Crystal record: Ru2SnSeS2 (Pc)

The starting structure is that of RuPS (P2_1/c), with P replaced by equal parts of Sn and Se in one ordered arrangement.

How was it computed?
Structure relaxed by PBE in the program VASP. Also run on that structure: LAK (VASP). Relaxed separately: the machine-learned potential SevenNet-0+D3(BJ).

Computing times, on virtual CPUs of a shared server
Method | k-points | One run
PBE (VASP) | 4×4×4 | 3.7 min on 1 CPU
LAK (VASP) | 4×4×4 | 2.8 min on 4 CPUs
SevenNet-0+D3(BJ) | n/a | under 1 s on 1 CPU
One run is the wall time to compute the 12-atom cell from scratch, at fixed geometry with those k-points, plus any analysis of its bands, orbitals and charges, which differs between methods.

The formation energy's elemental references include the S8 molecule.

What does the calculation predict?
Method | Band gap (eV) | Formation energy (eV/atom) | Volume per atom (Å³) | Bulk modulus (GPa)
PBE | 0.00 | −0.350 | 18.16 | n/a
SevenNet-0+D3(BJ) | n/a | −0.551 | 17.36 | 108
LAK | 0.12 | n/a | n/a | n/a

It has no band gap in PBE.

What is known of its stability?
At 0 K, SevenNet-0+D3(BJ) finds no imaginary vibration at the zone centre.

Where are the atoms?
The crystal is monoclinic, Pc (No. 7), with a = 6.223 Å, b = 6.094 Å, c = 6.205 Å, β = 112.2°. Its sites are S 2a (0.364, 0.391, 0.175), 2a (0.651, 0.119, 0.824); Se 2a (0.138, 0.116, 0.374); Ru 2a (0.295, 0.747, 0.297), 2a (0.700, 0.227, 0.198); Sn 2a (0.850, 0.616, 0.132).